Relaxed structures: InGaPAs

In InGaPAs, every P atom was replaced by N or Sb. Each began in the structure of InGaPAs, and the atoms and the lattice relaxed within its symmetry.

InGaSbAs (Cm), relaxed in PBE (VASP):
{"group": "Cm", "cell": {"a": 16.238, "b": 4.385, "c": 7.575, "beta": 117.78}, "sites": [["As", "2a", 0.067, 0.5, 0.9161], ["As", "2a", 0.3156, 0.5, 0.471], ["Ga", "2a", 0.2466, 0.5, 0.0966], ["Ga", "2a", 0.4974, 0, 0.1515], ["In", "2a", 0.0034, 0, 0.6806], ["In", "2a", 0.254, 0, 0.5726], ["Sb", "2a", 0.0584, 0, 0.3752], ["Sb", "2a", 0.3096, 0, 0.9883]]}
